Relaxed structures: Ti2CN

Films of Ti2CN with (10-10) faces were cut to different thicknesses. Each has the bulk's composition, and bare surfaces. Indices refer to the conventional cell of the ordered crystal (R-3m). On the cubic axes of the simpler crystal in which C and N aren't told apart, (10-10) is of the type {211}. The in-plane lattice was held at the bulk's, and all atoms relaxed.

Ti2CN (R-3m), relaxed in PBEsol (VASP):
{"group": "R-3m", "cell": {"a": 3.003, "c": 14.75}, "sites": [["C", "3b", 0, 0, 0.5], ["N", "3a", 0, 0, 0], ["Ti", "6c", 0, 0, 0.2495]]}

The (10-10) surface of Ti2CN (R-3m), 3.5 Å film, relaxed in PBEsol (VASP):
16
Lattice="14.7504 0 0 0 3.0028 0 0 0 15.6005" pbc="T T F"
C 2.066 0 6.739
N 9.232 0 6.737
Ti 0.708 1.501 6.785
Ti 7.989 1.501 6.8
N 5.848 1.501 7.003
C 13.26 1.501 7.034
Ti 3.768 1.501 7.333
Ti 11.129 1.501 7.296
Ti 6.065 0 8.268
Ti 13.455 0 8.305
N 3.986 0 8.597
C 11.324 0 8.567
Ti 1.845 0 8.8
Ti 9.125 0 8.816
N 0.602 1.501 8.863
C 7.768 1.501 8.862

The (10-10) surface of Ti2CN (R-3m), 4.3 Å film, relaxed in PBEsol (VASP):
20
Lattice="14.7504 0 0 0 3.0028 0 0 0 16.4674" pbc="T T F"
C 13.069 1.501 6.281
Ti 0.552 1.501 6.359
C 1.929 0 6.484
N 5.201 1.501 6.565
Ti 11.214 1.501 6.617
Ti 3.415 1.501 7.041
Ti 5.96 0 7.628
Ti 13.303 0 7.781
N 10.985 0 7.912
N 0 1.501 8.234
C 7.375 1.501 8.234
N 3.766 0 8.556
Ti 1.447 0 8.686
Ti 8.79 0 8.839
Ti 11.335 1.501 9.426
Ti 3.537 1.501 9.851
N 9.549 1.501 9.902
C 12.822 0 9.983
Ti 14.198 1.501 10.109
C 1.682 1.501 10.186

The (10-10) surface of Ti2CN (R-3m), 5.2 Å film, relaxed in PBEsol (VASP):
24
Lattice="14.7504 0 0 0 3.0028 0 0 0 17.3342" pbc="T T F"
N 4.986 1.501 6.581
Ti 8.718 1.501 6.72
C 12.46 1.501 6.706
Ti 1.103 1.501 6.797
Ti 5.999 0 7.215
C 2.282 0 7.314
N 9.78 0 7.355
Ti 13.469 0 7.504
Ti 3.698 1.501 8.001
C 7.394 1.501 8.136
Ti 11.128 1.501 8.137
N 0.024 1.501 8.421
N 4.892 0 8.913
Ti 8.539 0 9.197
C 12.274 0 9.198
Ti 1.219 0 9.333
Ti 6.198 1.501 9.83
C 2.634 1.501 10.02
N 9.887 1.501 9.979
Ti 13.668 1.501 10.119
Ti 3.814 0 10.537
C 7.207 0 10.628
Ti 10.949 0 10.614
N 14.681 0 10.753
